Relaxed structures: Al

In pure Al, every Al atom was replaced by Ag, In or Sb. Each began in the structure of Al, and the atoms and the lattice relaxed within its symmetry.

In (Fm-3m), relaxed in LDA (GPAW):
{"group": "Fm-3m", "cell": {"a": 4.601}, "sites": [["In", "4a", 0, 0, 0]]}

Sb (Fm-3m), unstable to distortion according to a learned potential, relaxed in LDA (GPAW):
{"group": "Fm-3m", "cell": {"a": 4.673}, "sites": [["Sb", "4a", 0, 0, 0]]}
